Relaxed structures: USbAsO6

Sheets with different numbers of (001) layers were taken from layered USbAsO6, stacked as in the bulk. Indices refer to the conventional cell of the ordered crystal (Cm). Each sheet stands free in vacuum, and its atoms and in-plane lattice relaxed.

USbAsO6 (Cm), relaxed in r2SCAN+D3(BJ):
{"group": "Cm", "cell": {"a": 13.225, "b": 3.983, "c": 5.004, "beta": 102.96}, "sites": [["As", "2a", 0.194, 0, 0.2703], ["O", "2a", 0.0758, 0, 0.3729], ["O", "2a", 0.086, 0.5, 0.8324], ["O", "2a", 0.196, 0.5, 0.395], ["O", "2a", 0.2937, 0, 0.5957], ["O", "2a", 0.4189, 0, 0.1547], ["O", "2a", 0.4295, 0.5, 0.618], ["Sb", "2a", 0.3037, 0.5, 0.7656], ["U", "2a", 0.0024, 0.5, 0.4954]]}

USbAsO6 (Cm), relaxed in rVV10:
{"group": "Cm", "cell": {"a": 13.263, "b": 4.037, "c": 5.099, "beta": 104.0}, "sites": [["As", "2a", 0.1923, 0, 0.2645], ["O", "2a", 0.0714, 0, 0.3635], ["O", "2a", 0.0915, 0.5, 0.8344], ["O", "2a", 0.1936, 0.5, 0.3941], ["O", "2a", 0.2967, 0, 0.5957], ["O", "2a", 0.4131, 0, 0.1532], ["O", "2a", 0.4336, 0.5, 0.6265], ["Sb", "2a", 0.3057, 0.5, 0.7721], ["U", "2a", 0.0021, 0.5, 0.496]]}

USbAsO6 (Cm), relaxed in rVV10+U:
{"group": "Cm", "cell": {"a": 13.318, "b": 4.086, "c": 5.108, "beta": 104.09}, "sites": [["As", "2a", 0.1921, 0, 0.2676], ["O", "2a", 0.0737, 0, 0.371], ["O", "2a", 0.0881, 0.5, 0.8339], ["O", "2a", 0.1932, 0.5, 0.3931], ["O", "2a", 0.2967, 0, 0.5969], ["O", "2a", 0.4164, 0, 0.1556], ["O", "2a", 0.4313, 0.5, 0.6195], ["Sb", "2a", 0.306, 0.5, 0.7664], ["U", "2a", 0.0025, 0.5, 0.4961]]}

USbAsO6 (Cm), relaxed in r2SCAN+D3(BJ)-ATM:
{"group": "Cm", "cell": {"a": 13.242, "b": 3.987, "c": 5.033, "beta": 103.04}, "sites": [["As", "2a", 0.1938, 0, 0.2718], ["O", "2a", 0.076, 0, 0.3745], ["O", "2a", 0.0857, 0.5, 0.8308], ["O", "2a", 0.1959, 0.5, 0.3955], ["O", "2a", 0.2937, 0, 0.5954], ["O", "2a", 0.4193, 0, 0.1564], ["O", "2a", 0.4293, 0.5, 0.6167], ["Sb", "2a", 0.3039, 0.5, 0.7637], ["U", "2a", 0.0024, 0.5, 0.4954]]}

A sheet of USbAsO6 (Cm), 1 layer, relaxed in r2SCAN+D3(BJ):
9
Lattice="6.8609 -0.0171 0 -1.1728 3.8535 0 0 0 16.3706" pbc="T T F"
O 0.646 2.302 6.568
As 3.572 3.192 7.085
O 5.162 3.676 7.589
O 4.26 1.297 7.674
U -0.035 2.094 8.192
O 2.71 2.93 8.715
O 1.611 0.49 8.809
Sb 3.357 1.022 9.481
O 6.134 1.867 9.832

A sheet of USbAsO6 (Cm), 1 layer, relaxed in rVV10:
9
Lattice="6.8594 -0.0458 0 -1.1886 3.9052 0 0 0 16.3706" pbc="T T F"
O 0.733 2.356 6.571
As 3.533 3.209 7.041
O 5.178 3.709 7.498
O 4.25 1.294 7.645
U -0.039 2.122 8.194
O 2.688 2.952 8.745
O 1.573 0.479 8.886
Sb 3.378 1.028 9.528
O 6.037 1.837 9.837

A sheet of USbAsO6 (Cm), 1 layer, relaxed in r2SCAN+D3(BJ)-ATM:
9
Lattice="6.8637 -0.0165 0 -1.173 3.8541 0 0 0 16.3706" pbc="T T F"
O 0.645 2.302 6.567
As 3.574 3.193 7.086
O 5.164 3.677 7.592
O 4.263 1.297 7.674
U -0.035 2.095 8.193
O 2.711 2.931 8.714
O 1.612 0.491 8.807
Sb 3.358 1.022 9.479
O 6.137 1.868 9.832

A sheet of USbAsO6 (Cm), 2 layers, relaxed in r2SCAN+D3(BJ):
18
Lattice="6.898 0.0053 0 -1.1667 3.8333 0 0 0 21.3183" pbc="T T F"
O 0.64 2.289 6.614
As 3.654 3.206 7.098
O 4.33 1.318 7.672
O 5.222 3.684 7.701
U -0.001 2.094 8.257
O 2.726 2.924 8.672
O 1.63 0.496 8.871
Sb 3.398 1.034 9.489
O 6.209 1.89 9.92
O 1.815 2.647 11.452
As 4.768 3.545 11.996
O 0.635 0.193 12.487
O 5.456 1.661 12.637
U 1.106 2.431 13.091
O 3.884 3.276 13.642
O 2.768 0.842 13.678
Sb 4.505 1.371 14.401
O 0.443 2.229 14.74

A sheet of USbAsO6 (Cm), 2 layers, relaxed in rVV10:
18
Lattice="6.9049 -0.0218 0 -1.183 3.8867 0 0 0 21.3183" pbc="T T F"
O 0.648 2.321 6.561
As 3.557 3.206 7.023
O 4.276 1.302 7.618
O 5.183 3.701 7.582
U -0.065 2.104 8.213
O 2.64 2.927 8.661
O 1.535 0.467 8.896
Sb 3.347 1.019 9.509
O 6.094 1.855 9.902
O 1.918 2.707 11.475
As 4.813 3.588 11.974
O 0.73 0.222 12.458
O 5.525 1.682 12.649
U 1.165 2.478 13.141
O 3.908 3.313 13.691
O 2.796 0.851 13.785
Sb 4.593 1.398 14.477
O 0.432 2.255 14.805

A sheet of USbAsO6 (Cm), 2 layers, relaxed in rVV10+U:
18
Lattice="6.952 -0.0323 0 -1.1968 3.9322 0 0 0 21.3183" pbc="T T F"
O 0.592 2.328 6.546
As 3.589 3.241 7.038
O 4.312 1.312 7.618
O 5.193 3.729 7.619
U -0.074 2.126 8.205
O 2.648 2.954 8.662
O 1.567 0.477 8.851
Sb 3.355 1.021 9.482
O 6.184 1.882 9.891
O 1.872 2.718 11.48
As 4.849 3.624 11.999
O 0.713 0.217 12.511
O 5.572 1.696 12.651
U 1.169 2.504 13.147
O 3.924 3.343 13.692
O 2.837 0.863 13.752
Sb 4.605 1.402 14.459
O 0.494 2.298 14.818

A sheet of USbAsO6 (Cm), 2 layers, relaxed in r2SCAN+D3(BJ)-ATM:
18
Lattice="6.905 0.0064 0 -1.1673 3.8352 0 0 0 21.3183" pbc="T T F"
O 0.637 2.289 6.608
As 3.658 3.209 7.093
O 4.334 1.319 7.666
O 5.227 3.686 7.697
U -0.003 2.094 8.25
O 2.729 2.926 8.666
O 1.632 0.497 8.862
Sb 3.399 1.035 9.481
O 6.216 1.892 9.913
O 1.816 2.648 11.459
As 4.776 3.549 12.004
O 0.636 0.193 12.497
O 5.463 1.663 12.643
U 1.109 2.433 13.097
O 3.89 3.279 13.648
O 2.772 0.844 13.683
Sb 4.51 1.373 14.406
O 0.447 2.231 14.747
